Relaxed structures: FeCu12In3

A uniaxial stress strained FeCu12In3 along [100]. Positive strain is tensile. The atoms and the rest of the lattice relaxed, so that the only stress is the imposed one.

FeCu12In3 (P4/mmm), spin-polarized, relaxed in PBEsol:
{"group": "P4/mmm", "cell": {"a": 3.79, "c": 14.556}, "sites": [["Cu", "1c", 0.5, 0.5, 0], ["Cu", "1d", 0.5, 0.5, 0.5], ["Cu", "2h", 0.5, 0.5, 0.2425], ["Cu", "4i", 0, 0.5, 0.1106], ["Cu", "4i", 0, 0.5, 0.3695], ["Fe", "1a", 0, 0, 0], ["In", "1b", 0, 0, 0.5], ["In", "2g", 0, 0, 0.2384]]}

FeCu12In3 (P4/mmm), spin-polarized, relaxed in r2SCAN:
{"group": "P4/mmm", "cell": {"a": 3.822, "c": 14.601}, "sites": [["Cu", "1c", 0.5, 0.5, 0], ["Cu", "1d", 0.5, 0.5, 0.5], ["Cu", "2h", 0.5, 0.5, 0.2431], ["Cu", "4i", 0, 0.5, 0.111], ["Cu", "4i", 0, 0.5, 0.3698], ["Fe", "1a", 0, 0, 0], ["In", "1b", 0, 0, 0.5], ["In", "2g", 0, 0, 0.2388]]}

FeCu12In3 (P4/mmm), +1.5% uniaxial strain along [100], spin-polarized, relaxed in PBEsol:
{"group": "Pmmm", "cell": {"a": 3.827, "b": 3.847, "c": 14.228}, "sites": [["Cu", "1f", 0.5, 0.5, 0], ["Cu", "1h", 0.5, 0.5, 0.5], ["Cu", "2r", 0, 0.5, 0.1101], ["Cu", "2r", 0, 0.5, 0.3693], ["Cu", "2s", 0.5, 0, 0.11], ["Cu", "2s", 0.5, 0, 0.3693], ["Cu", "2t", 0.5, 0.5, 0.2419], ["Fe", "1a", 0, 0, 0], ["In", "1c", 0, 0, 0.5], ["In", "2q", 0, 0, 0.2381]]}

FeCu12In3 (P4/mmm), +3% uniaxial strain along [100], spin-polarized, relaxed in PBEsol:
{"group": "Pmmm", "cell": {"a": 3.855, "b": 3.903, "c": 13.959}, "sites": [["Cu", "1f", 0.5, 0.5, 0], ["Cu", "1h", 0.5, 0.5, 0.5], ["Cu", "2r", 0, 0.5, 0.1098], ["Cu", "2r", 0, 0.5, 0.3691], ["Cu", "2s", 0.5, 0, 0.1093], ["Cu", "2s", 0.5, 0, 0.3691], ["Cu", "2t", 0.5, 0.5, 0.2412], ["Fe", "1a", 0, 0, 0], ["In", "1c", 0, 0, 0.5], ["In", "2q", 0, 0, 0.2377]]}

FeCu12In3 (P4/mmm), +3% uniaxial strain along [100], spin-polarized, relaxed in r2SCAN:
{"group": "Pmmm", "cell": {"a": 3.886, "b": 3.936, "c": 13.985}, "sites": [["Cu", "1f", 0.5, 0.5, 0], ["Cu", "1h", 0.5, 0.5, 0.5], ["Cu", "2r", 0, 0.5, 0.1107], ["Cu", "2r", 0, 0.5, 0.3698], ["Cu", "2s", 0.5, 0, 0.1104], ["Cu", "2s", 0.5, 0, 0.3697], ["Cu", "2t", 0.5, 0.5, 0.2427], ["Fe", "1a", 0, 0, 0], ["In", "1c", 0, 0, 0.5], ["In", "2q", 0, 0, 0.2388]]}

FeCu12In3 (P4/mmm), +4.5% uniaxial strain along [100], spin-polarized, relaxed in PBEsol:
{"group": "Pmmm", "cell": {"a": 3.881, "b": 3.96, "c": 13.705}, "sites": [["Cu", "1f", 0.5, 0.5, 0], ["Cu", "1h", 0.5, 0.5, 0.5], ["Cu", "2r", 0, 0.5, 0.1095], ["Cu", "2r", 0, 0.5, 0.369], ["Cu", "2s", 0.5, 0, 0.1088], ["Cu", "2s", 0.5, 0, 0.369], ["Cu", "2t", 0.5, 0.5, 0.2407], ["Fe", "1a", 0, 0, 0], ["In", "1c", 0, 0, 0.5], ["In", "2q", 0, 0, 0.2375]]}

FeCu12In3 (P4/mmm), +4.5% uniaxial strain along [100], spin-polarized, relaxed in r2SCAN:
{"group": "Pmmm", "cell": {"a": 3.901, "b": 3.993, "c": 13.768}, "sites": [["Cu", "1f", 0.5, 0.5, 0], ["Cu", "1h", 0.5, 0.5, 0.5], ["Cu", "2r", 0, 0.5, 0.1105], ["Cu", "2r", 0, 0.5, 0.3698], ["Cu", "2s", 0.5, 0, 0.1099], ["Cu", "2s", 0.5, 0, 0.3695], ["Cu", "2t", 0.5, 0.5, 0.2419], ["Fe", "1a", 0, 0, 0], ["In", "1c", 0, 0, 0.5], ["In", "2q", 0, 0, 0.2387]]}

FeCu12In3 (P4/mmm), +4.5% uniaxial strain along [100], other dimensions held, spin-polarized, relaxed in PBEsol:
{"group": "Pmmm", "cell": {"a": 3.79, "b": 3.96, "c": 14.562}, "sites": [["Cu", "1f", 0.5, 0.5, 0], ["Cu", "1h", 0.5, 0.5, 0.5], ["Cu", "2r", 0, 0.5, 0.1103], ["Cu", "2r", 0, 0.5, 0.3694], ["Cu", "2s", 0.5, 0, 0.1088], ["Cu", "2s", 0.5, 0, 0.3691], ["Cu", "2t", 0.5, 0.5, 0.2424], ["Fe", "1a", 0, 0, 0], ["In", "1c", 0, 0, 0.5], ["In", "2q", 0, 0, 0.2376]]}

FeCu12In3 (P4/mmm), +4.5% uniaxial strain along [100], other dimensions held, spin-polarized, relaxed in r2SCAN:
{"group": "Pmmm", "cell": {"a": 3.821, "b": 3.993, "c": 14.604}, "sites": [["Cu", "1f", 0.5, 0.5, 0], ["Cu", "1h", 0.5, 0.5, 0.5], ["Cu", "2r", 0, 0.5, 0.1113], ["Cu", "2r", 0, 0.5, 0.3702], ["Cu", "2s", 0.5, 0, 0.1097], ["Cu", "2s", 0.5, 0, 0.3693], ["Cu", "2t", 0.5, 0.5, 0.2432], ["Fe", "1a", 0, 0, 0], ["In", "1c", 0, 0, 0.5], ["In", "2q", 0, 0, 0.2386]]}
